Relaxed structures: Y3Cu2

Films of Y3Cu2 with (110) faces were cut to different thicknesses. Each has the bulk's composition, and bare surfaces. The in-plane lattice was held at the bulk's, and all atoms relaxed.

Y3Cu2 (Cmmm), relaxed in PBEsol (VASP):
{"group": "Cmmm", "cell": {"a": 4.43, "b": 14.028, "c": 3.719}, "sites": [["Cu", "4i", 0, 0.203, 0], ["Y", "2a", 0, 0, 0], ["Y", "4j", 0, 0.3538, 0.5]]}

The (110) surface of Y3Cu2 (Cmmm), 4.2 Å film, relaxed in r2SCAN (VASP):
5
Lattice="3.8296 0 0 0 7.3979 0 0 0 15.989" pbc="T T F"
Y 1.915 5.951 6.566
Cu 0 3.991 7.352
Y 0 1.342 7.994
Cu 0 6.091 8.637
Y 1.915 4.131 9.423

The (110) surface of Y3Cu2 (Cmmm), 4.2 Å film, relaxed in PBEsol (VASP):
5
Lattice="3.7191 0 0 0 7.3558 0 0 0 15.989" pbc="T T F"
Y 1.86 5.967 6.604
Cu 0 3.969 7.308
Y 0 1.335 7.994
Cu 0 6.056 8.681
Y 1.86 4.059 9.384

The (110) surface of Y3Cu2 (Cmmm), 8.5 Å film, relaxed in r2SCAN (VASP):
10
Lattice="3.8296 0 0 0 7.3979 0 0 0 20.2158" pbc="T T F"
Y 1.915 5.739 6.659
Cu 0 3.94 7.431
Y 0 1.217 7.724
Cu 0 5.982 8.864
Y 1.915 3.826 9.636
Y 1.915 0.2 10.58
Cu 0 5.442 11.352
Y 0 2.81 12.492
Cu 0 0.087 12.785
Y 1.915 5.686 13.557

The (110) surface of Y3Cu2 (Cmmm), 8.5 Å film, relaxed in PBEsol (VASP):
10
Lattice="3.7191 0 0 0 7.3558 0 0 0 20.2158" pbc="T T F"
Y 1.86 5.772 6.687
Cu 0 3.92 7.401
Y 0 1.224 7.79
Cu 0 5.954 8.875
Y 1.86 3.787 9.614
Y 1.86 0.217 10.602
Cu 0 5.405 11.34
Y 0 2.779 12.426
Cu 0 0.083 12.815
Y 1.86 5.588 13.529

The (110) surface of Y3Cu2 (Cmmm), 12.7 Å film, relaxed in r2SCAN (VASP):
15
Lattice="3.8296 0 0 0 7.3979 0 0 0 24.4426" pbc="T T F"
Y 1.915 5.798 6.596
Cu 0 3.955 7.342
Y 0 1.225 7.838
Cu 0 5.983 8.851
Y 1.915 3.91 9.539
Y 1.915 0.056 10.685
Cu 0 5.424 11.373
Y 0 2.685 12.221
Cu 0 7.343 13.07
Y 1.915 5.313 13.758
Y 1.915 1.459 14.904
Cu 0 6.784 15.592
Y 0 4.144 16.604
Cu 0 1.414 17.101
Y 1.915 6.969 17.846

The (110) surface of Y3Cu2 (Cmmm), 12.7 Å film, relaxed in PBEsol (VASP):
15
Lattice="3.7191 0 0 0 7.3558 0 0 0 24.4426" pbc="T T F"
Y 1.86 5.825 6.659
Cu 0 3.941 7.352
Y 0 1.236 7.886
Cu 0 5.958 8.888
Y 1.86 3.861 9.555
Y 1.86 0.083 10.689
Cu 0 5.384 11.384
Y 0 2.669 12.221
Cu 0 7.31 13.059
Y 1.86 5.255 13.754
Y 1.86 1.477 14.888
Cu 0 6.736 15.555
Y 0 4.102 16.557
Cu 0 1.397 17.09
Y 1.86 6.87 17.784
